Relaxed structures: Li3Sb

A uniaxial stress strained Li3Sb along [110]. Positive strain is tensile. The atoms and the rest of the lattice relaxed, so that the only stress is the imposed one.

Li3Sb (Fm-3m), -1.6% uniaxial strain along [110], relaxed in PBEsol (Quantum ESPRESSO):
{"group": "Immm", "cell": {"a": 4.514, "b": 4.56, "c": 6.567}, "sites": [["Li", "2c", 0, 0, 0.5], ["Li", "4j", 0, 0.5, 0.2501], ["Sb", "2a", 0, 0, 0]]}

Li3Sb (Fm-3m), -1.6% uniaxial strain along [110], relaxed in PBEsol+D3 (SIESTA):
{"group": "Immm", "cell": {"a": 4.469, "b": 4.515, "c": 6.5}, "sites": [["Li", "2c", 0, 0, 0.5], ["Li", "4j", 0, 0.5, 0.25], ["Sb", "2a", 0, 0, 0]]}

Li3Sb (Fm-3m), -0.8% uniaxial strain along [110], relaxed in PBEsol (Quantum ESPRESSO):
{"group": "Immm", "cell": {"a": 4.55, "b": 4.573, "c": 6.526}, "sites": [["Li", "2c", 0, 0, 0.5], ["Li", "4j", 0, 0.5, 0.2501], ["Sb", "2a", 0, 0, 0]]}

Li3Sb (Fm-3m), -0.8% uniaxial strain along [110], relaxed in PBEsol+D3 (SIESTA):
{"group": "Immm", "cell": {"a": 4.505, "b": 4.527, "c": 6.464}, "sites": [["Li", "2c", 0, 0, 0.5], ["Li", "4j", 0, 0.5, 0.2499], ["Sb", "2a", 0, 0, 0]]}

Li3Sb (Fm-3m), +0.8% uniaxial strain along [110], relaxed in PBEsol (Quantum ESPRESSO):
{"group": "Immm", "cell": {"a": 4.6, "b": 4.624, "c": 6.449}, "sites": [["Li", "2c", 0, 0, 0.5], ["Li", "4j", 0, 0.5, 0.2501], ["Sb", "2a", 0, 0, 0]]}

Li3Sb (Fm-3m), +0.8% uniaxial strain along [110], relaxed in PBEsol+D3 (SIESTA):
{"group": "Immm", "cell": {"a": 4.555, "b": 4.578, "c": 6.387}, "sites": [["Li", "2c", 0, 0, 0.5], ["Li", "4j", 0, 0.5, 0.25], ["Sb", "2a", 0, 0, 0]]}

Li3Sb (Fm-3m), +1.6% uniaxial strain along [110], relaxed in PBEsol (Quantum ESPRESSO):
{"group": "Immm", "cell": {"a": 4.614, "b": 4.66, "c": 6.412}, "sites": [["Li", "2c", 0, 0, 0.5], ["Li", "4j", 0, 0.5, 0.2502], ["Sb", "2a", 0, 0, 0]]}

Li3Sb (Fm-3m), +1.6% uniaxial strain along [110], relaxed in PBEsol+D3 (SIESTA):
{"group": "Immm", "cell": {"a": 4.567, "b": 4.615, "c": 6.356}, "sites": [["Li", "2c", 0, 0, 0.5], ["Li", "4j", 0, 0.5, 0.2501], ["Sb", "2a", 0, 0, 0]]}

Li3Sb (Fm-3m), +1.6% uniaxial strain along [110], other dimensions held, relaxed in PBEsol (Quantum ESPRESSO):
{"group": "Immm", "cell": {"a": 4.587, "b": 4.66, "c": 6.487}, "sites": [["Li", "2c", 0, 0, 0.5], ["Li", "4j", 0, 0.5, 0.2504], ["Sb", "2a", 0, 0, 0]]}

Li3Sb (Fm-3m), +1.6% uniaxial strain along [110], other dimensions held, relaxed in PBEsol+D3 (SIESTA):
{"group": "Immm", "cell": {"a": 4.542, "b": 4.615, "c": 6.423}, "sites": [["Li", "2c", 0, 0, 0.5], ["Li", "4j", 0, 0.5, 0.2503], ["Sb", "2a", 0, 0, 0]]}
